Relaxed structures: Y3Zn

In Y3Zn, a fraction x of the Zn atoms was replaced by Ag. Every composition used one cell of 8 atoms with 2 of these sites, and the atoms and the lattice relaxed.

Y3Zn (P4/mmm), relaxed in optB86b-vdW (VASP):
{"group": "P4/mmm", "cell": {"a": 3.538, "c": 8.574}, "sites": [["Y", "1a", 0, 0, 0], ["Y", "2h", 0.5, 0.5, 0.2948], ["Zn", "1b", 0, 0, 0.5]]}

Y3Zn (P4/mmm), relaxed in MS-B86bl (VASP):
{"group": "P4/mmm", "cell": {"a": 3.594, "c": 8.842}, "sites": [["Y", "1a", 0, 0, 0], ["Y", "2h", 0.5, 0.5, 0.3004], ["Zn", "1b", 0, 0, 0.5]]}

Y3Zn (P4/mmm), relaxed in r2SCAN+SOC (our DFT code):
{"group": "P4/mmm", "cell": {"a": 3.576, "c": 8.83}, "sites": [["Y", "1a", 0, 0, 0], ["Y", "2h", 0.5, 0.5, 0.3017], ["Zn", "1b", 0, 0, 0.5]]}

Y3Zn (P4/mmm), relaxed in LDA (SIESTA):
{"group": "P4/mmm", "cell": {"a": 3.468, "c": 8.336}, "sites": [["Y", "1a", 0, 0, 0], ["Y", "2h", 0.5, 0.5, 0.2944], ["Zn", "1b", 0, 0, 0.5]]}

Y6ZnAg (I4/mmm), relaxed in PBEsol (our DFT code):
{"group": "I4/mmm", "cell": {"a": 4.982, "c": 17.333}, "sites": [["Ag", "2a", 0, 0, 0], ["Y", "4e", 0, 0, 0.2512], ["Y", "8g", 0, 0.5, 0.1043], ["Zn", "2b", 0, 0, 0.5]]}

Y6ZnAg (I4/mmm), relaxed in optB86b-vdW (VASP):
{"group": "I4/mmm", "cell": {"a": 5.005, "c": 17.391}, "sites": [["Ag", "2a", 0, 0, 0], ["Y", "4e", 0, 0, 0.2512], ["Y", "8g", 0, 0.5, 0.1049], ["Zn", "2b", 0, 0, 0.5]]}

Y6ZnAg (I4/mmm), relaxed in MS-B86bl (VASP):
{"group": "I4/mmm", "cell": {"a": 5.089, "c": 17.816}, "sites": [["Ag", "2a", 0, 0, 0], ["Y", "4e", 0, 0, 0.2514], ["Y", "8g", 0, 0.5, 0.1017], ["Zn", "2b", 0, 0, 0.5]]}

Y6ZnAg (I4/mmm), relaxed in r2SCAN+SOC (our DFT code):
{"group": "I4/mmm", "cell": {"a": 5.058, "c": 17.849}, "sites": [["Ag", "2a", 0, 0, 0], ["Y", "4e", 0, 0, 0.2517], ["Y", "8g", 0, 0.5, 0.1014], ["Zn", "2b", 0, 0, 0.5]]}

Y6ZnAg (I4/mmm), relaxed in HSE06 (our DFT code):
{"group": "I4/mmm", "cell": {"a": 5.093, "c": 17.933}, "sites": [["Ag", "2a", 0, 0, 0], ["Y", "4e", 0, 0, 0.2521], ["Y", "8g", 0, 0.5, 0.1012], ["Zn", "2b", 0, 0, 0.5]]}

Y6ZnAg (I4/mmm), relaxed in LDA (SIESTA):
{"group": "I4/mmm", "cell": {"a": 4.901, "c": 17.028}, "sites": [["Ag", "2a", 0, 0, 0], ["Y", "4e", 0, 0, 0.2512], ["Y", "8g", 0, 0.5, 0.105], ["Zn", "2b", 0, 0, 0.5]]}

Y3Ag (P4/mmm), relaxed in r2SCAN (our DFT code):
{"group": "P4/mmm", "cell": {"a": 3.575, "c": 9.027}, "sites": [["Ag", "1b", 0, 0, 0.5], ["Y", "1a", 0, 0, 0], ["Y", "2h", 0.5, 0.5, 0.2943]]}

Y3Ag (P4/mmm), relaxed in PBEsol (our DFT code):
{"group": "P4/mmm", "cell": {"a": 3.526, "c": 8.758}, "sites": [["Ag", "1b", 0, 0, 0.5], ["Y", "1a", 0, 0, 0], ["Y", "2h", 0.5, 0.5, 0.2892]]}

Y3Ag (P4/mmm), relaxed in optB86b-vdW (VASP):
{"group": "P4/mmm", "cell": {"a": 3.537, "c": 8.813}, "sites": [["Ag", "1b", 0, 0, 0.5], ["Y", "1a", 0, 0, 0], ["Y", "2h", 0.5, 0.5, 0.2877]]}

Y3Ag (P4/mmm), relaxed in MS-B86bl (VASP):
{"group": "P4/mmm", "cell": {"a": 3.602, "c": 8.982}, "sites": [["Ag", "1b", 0, 0, 0.5], ["Y", "1a", 0, 0, 0], ["Y", "2h", 0.5, 0.5, 0.2946]]}

Y3Ag (P4/mmm), relaxed in r2SCAN+SOC (our DFT code):
{"group": "P4/mmm", "cell": {"a": 3.573, "c": 9.036}, "sites": [["Ag", "1b", 0, 0, 0.5], ["Y", "1a", 0, 0, 0], ["Y", "2h", 0.5, 0.5, 0.2944]]}

Y3Ag (P4/mmm), relaxed in HSE06 (our DFT code):
{"group": "P4/mmm", "cell": {"a": 3.593, "c": 9.09}, "sites": [["Ag", "1b", 0, 0, 0.5], ["Y", "1a", 0, 0, 0], ["Y", "2h", 0.5, 0.5, 0.2941]]}

Y3Ag (P4/mmm), relaxed in LDA (SIESTA):
{"group": "P4/mmm", "cell": {"a": 3.498, "c": 8.476}, "sites": [["Ag", "1b", 0, 0, 0.5], ["Y", "1a", 0, 0, 0], ["Y", "2h", 0.5, 0.5, 0.2879]]}
